Crystal record: KNaCs2Se2 (P4mm)

KNaCs2Se2 was derived from KNaLi2Se2 (P4mm) by replacing Li by Cs.

We optimised the atoms and lattice with plane-wave HSE06 in VASP, keeping the symmetry. For comparison we relaxed it with r2SCAN (VASP) and the machine-learned potential SevenNet-l3i5.

Computing times, on virtual CPUs of a shared Intel Xeon server
Method | k-points | One run
HSE06 (VASP) | 3×3×2 | 7.2 min on 1 CPU
r2SCAN (VASP) | 5×5×3 | 3 min on 1 CPU
r2SCAN+D3(BJ) (VASP) | 5×5×3 | 2.5 min on 1 CPU
TASK (VASP) | 5×5×3 | 8.7 min on 1 CPU
r2SCAN0 (VASP) | 3×3×2 | 4.6 min on 1 CPU
HSE06+BSE (VASP) | 6×6×4 | 52 min on 16 CPUs
SevenNet-l3i5 | n/a | under 1 s on 1 CPU
One run is the wall time to compute the 6-atom cell from scratch, at fixed geometry with those k-points, plus any analysis of its bands, orbitals and charges, which differs between methods. Semilocal runs correct the energies, forces and stresses of HSE06 (VASP) for a coarse k-mesh, and a single run's time leaves them out. The time of a method with +BSE in its name includes its semilocal bands and screening, but not the run whose gap it borrows.

A machine-learned potential finds that this structure, once disturbed, distorts and gains at least 129 meV per atom. Optical values are for the mean permittivity over polarisations, from direct transitions, broadened by 0.1 eV or more, and lack excitons, local fields and phonons. They have a k-mesh of their own (12×12×8), which can leave them a few per cent off. For HSE06 they come from its own bands, often on a coarser mesh. The onset of absorption is not the band gap. In tests on known crystals, it was typically 23% too low in PBEsol and 8% too low in r2SCAN, but 9% too high with the hybrid HSE06. In tests on transparent crystals, the index at 589 nm was typically 11% too high in PBEsol and 6% too high in r2SCAN, and 3 or 4% off with the hybrid HSE06. The HSE06 k-mesh is coarse, which can put its gap about 0.05 eV off.

data_KNaCs2Se2
_symmetry_space_group_name_H-M 'P4mm'
_symmetry_Int_Tables_number 99
_cell_length_a 5.335
_cell_length_b 5.335
_cell_length_c 8.691
_cell_angle_alpha 90
_cell_angle_beta 90
_cell_angle_gamma 90
loop_
_atom_site_label
_atom_site_fract_x
_atom_site_fract_y
_atom_site_fract_z
Cs1 0 0.5 0.6544
Na1 0.5 0.5 0.243
K1 0 0 0.0423
Se1 0 0 0.3983
Se2 0.5 0.5 0.925

Property | HSE06 | r2SCAN | SevenNet-l3i5
Band gap (eV) | 2.21 | 1.90 | n/a
Formation energy (eV/atom) | −0.957 | −1.059 | −0.905
Volume per atom (Å³) | 41.23 | 40.51 | 41.27
Onset of strong absorption (10 per μm), in eV | 3.41 | 3.00 | n/a
Reflectance at 589 nm (%) | 12.3 | 15.0 | n/a
Refractive index at 589 nm | 2.08 | 2.26 | n/a

In HSE06 the gap is indirect; the valence edge is mainly Se p; the conduction edge is mainly Se s, Na s and Cs s. TASK in the program VASP disagrees on the band gap, giving 3.92 eV. Local-orbital LDA in the program SIESTA disagrees on the volume per atom, giving 35.54 Å³.

At 0 K, SevenNet-l3i5 finds it unstable, with imaginary vibration at the zone centre (down to 67i cm⁻¹).